Relaxed structures: Al2PSb

Hydrostatic pressure was applied to Al2PSb. The atoms and the lattice relaxed at each pressure.

Al2PSb (R3m), at 2 GPa, relaxed in PBEsol (VASP):
{"group": "R3m", "cell": {"a": 4.065, "c": 20.06}, "sites": [["Al", "3a", 0, 0, 0.0079], ["Al", "3a", 0, 0, 0.4913], ["P", "3a", 0, 0, 0.374], ["Sb", "3a", 0, 0, 0.8768]]}

Al2PSb (R3m), at 2 GPa, relaxed in PBE+D3(BJ) (CP2K):
{"group": "R3m", "cell": {"a": 4.052, "c": 19.995}, "sites": [["Al", "3a", 0, 0, 0.5088], ["Al", "3a", 0, 0, 0.9919], ["P", "3a", 0, 0, 0.626], ["Sb", "3a", 0, 0, 0.1232]]}

Al2PSb (R3m), at 4 GPa, relaxed in PBEsol (VASP):
{"group": "R3m", "cell": {"a": 4.03, "c": 19.896}, "sites": [["Al", "3a", 0, 0, 0.0081], ["Al", "3a", 0, 0, 0.4911], ["P", "3a", 0, 0, 0.3737], ["Sb", "3a", 0, 0, 0.877]]}

Al2PSb (R3m), at 4 GPa, relaxed in PBE+D3(BJ) (CP2K):
{"group": "R3m", "cell": {"a": 4.017, "c": 19.834}, "sites": [["Al", "3a", 0, 0, 0.509], ["Al", "3a", 0, 0, 0.9917], ["P", "3a", 0, 0, 0.6263], ["Sb", "3a", 0, 0, 0.123]]}

Al2PSb (R3m), at 8 GPa, relaxed in PBEsol (VASP):
{"group": "R3m", "cell": {"a": 3.968, "c": 19.622}, "sites": [["Al", "3a", 0, 0, 0.0085], ["Al", "3a", 0, 0, 0.4907], ["P", "3a", 0, 0, 0.3732], ["Sb", "3a", 0, 0, 0.8776]]}

Al2PSb (R3m), at 8 GPa, relaxed in PBE (GPAW):
{"group": "R3m", "cell": {"a": 3.994, "c": 19.74}, "sites": [["Al", "3a", 0, 0, 0.0082], ["Al", "3a", 0, 0, 0.491], ["P", "3a", 0, 0, 0.3735], ["Sb", "3a", 0, 0, 0.8773]]}

Al2PSb (R3m), at 8 GPa, relaxed in PBE+D3(BJ) (CP2K):
{"group": "R3m", "cell": {"a": 3.956, "c": 19.545}, "sites": [["Al", "3a", 0, 0, 0.0087], ["Al", "3a", 0, 0, 0.4906], ["P", "3a", 0, 0, 0.3732], ["Sb", "3a", 0, 0, 0.8775]]}
